Relaxed structures: Sr2FeOsO6

Biaxial strain was applied to Sr2FeOsO6 in the (111) plane. Positive strain is tensile. The atoms and the rest of the lattice relaxed, so that the only stress is the imposed one.

Sr2FeOsO6 (Fm-3m), -1.5% biaxial strain in the (111) plane, spin-polarized, relaxed in PBE (Quantum ESPRESSO) (doubtful):
{"group": "R-3m", "cell": {"a": 5.53, "c": 13.939}, "sites": [["Fe", "3a", 0, 0, 0], ["O", "18h", 0.0048, 0.5024, 0.2484], ["Os", "3b", 0, 0, 0.5], ["Sr", "6c", 0, 0, 0.2498]]}

Sr2FeOsO6 (Fm-3m), +3% biaxial strain in the (111) plane, spin-polarized, relaxed in PBE (Quantum ESPRESSO) (doubtful):
{"group": "R-3m", "cell": {"a": 5.783, "c": 13.459}, "sites": [["Fe", "3a", 0, 0, 0], ["O", "18h", 0.0082, 0.5041, 0.2489], ["Os", "3b", 0, 0, 0.5], ["Sr", "6c", 0, 0, 0.2503]]}

Sr2FeOsO6 (Fm-3m), +3% biaxial strain in the (111) plane, other dimensions held, spin-polarized, relaxed in PBE (Quantum ESPRESSO) (doubtful):
{"group": "R-3m", "cell": {"a": 5.783, "c": 13.752}, "sites": [["Fe", "3a", 0, 0, 0], ["O", "18h", 0.0086, 0.5043, 0.2485], ["Os", "3b", 0, 0, 0.5], ["Sr", "6c", 0, 0, 0.2504]]}
